Ti2TeSe (P-6m2)

This crystal was built from ZrTe (Pnma) by making a 1 + 1 superlattice of Te and Se (010) planes, then rearranging the Se and Te atoms into a pattern of space group Pmn21, then replacing Zr by Ti.

Method
We optimised the atoms and lattice with plane-wave r2SCAN in VASP, keeping the symmetry. We then ran the hybrid HSE06 (VASP) on the result. For comparison we relaxed it with PBEsol (GPAW).

Computing times, on virtual CPUs of a shared Intel Xeon server
Method | k-points | One run
r2SCAN (VASP) | 13×13×5 | not given
r2SCAN (GPAW) | 13×13×5 | 2.5 min on 8 CPUs
PBEsol (GPAW) | 13×13×5 | 4.5 min on 2 CPUs
HSE06 (VASP) | 10×10×4 | not given
RPA@r2SCAN (VASP) | n/a | not given
PBEsol+DMFT (w2dynamics) | 18×18×8 | not given
One run is the wall time to compute the 4-atom cell from scratch, at fixed geometry with those k-points, plus any analysis of its bands, orbitals and charges, which differs between methods. HSE06 (VASP) takes its exact exchange from every second k-point along each axis. The RPA's time for a cell covers about twenty starts of its program, on the primitive cell and several k-meshes, which count as one run. DMFT's k-points and times are for primitive cells, which can have fewer atoms, and one run covers its bands and all the iterations of its loop.

A machine-learned potential finds that this structure, once disturbed, distorts and gains at least 44 meV per atom. The Fermi velocity is from interpolated bands, which at times puts it 10 to 20% too low. HSE06 tends to make a metal's bands too wide and its moments too large, so a GGA is often nearer to measurement. The density of states is a broadened average over interpolated bands, and can be 20% or more from the value at the Fermi level itself.

Properties
Property | r2SCAN | HSE06 | PBEsol
Formation energy (eV/atom) | −0.929 | n/a | −0.930
Volume per atom (Å³) | 19.20 | n/a | 18.33
Density of states at E_F (states/eV per atom) | 0.66 | 0.38 | 0.58
Mean Fermi velocity (10⁵ m/s) | 2.0 | 3.2 | 2.2

It has no band gap in r2SCAN, and the states at the Fermi level are mainly Ti d. It has none in HSE06 either. Dynamical mean-field theory (PBEsol+DMFT in w2dynamics; U = 3.7 eV and J = 0.57 eV on Ti d; a static U of 3 eV on Se p and 2 eV on Te p) describes the paramagnet at 600 K. Such results depend on U and J, and some true Mott insulators stay metals. The paramagnet is a Fermi liquid. It has a mass enhancement of 1.4 and no large unscreened d moment.

Stability
At 0 K, the machine-learned potential SevenNet-l3i5 finds it unstable, with imaginary vibration in a supercell of 32 atoms (down to 66i cm⁻¹). The RPA's numerical error is about 5 meV per atom in a crystal with a clear gap and 15 in one without, or at times three times that, so it doesn't resolve smaller differences. In RPA@r2SCAN (VASP), at the r2SCAN geometry, this crystal's formation energy from the elements is −0.959 eV/atom.

Structure
The crystal is hexagonal (P-6m2). Its primitive cell in JSON:
{"lattice_angstrom": [[3.0803, 0.0, 1.7784], [-3.0803, 0.0, 1.7784], [0.0, -7.0095, 0.0]], "species": ["Ti", "Ti", "Se", "Te"], "fractional": [[0.0, 0.5, 0.0138], [0.0, 0.5, 0.4778], [0.6667, 0.8333, 0.2458], [0.3333, 0.1667, 0.7458]]}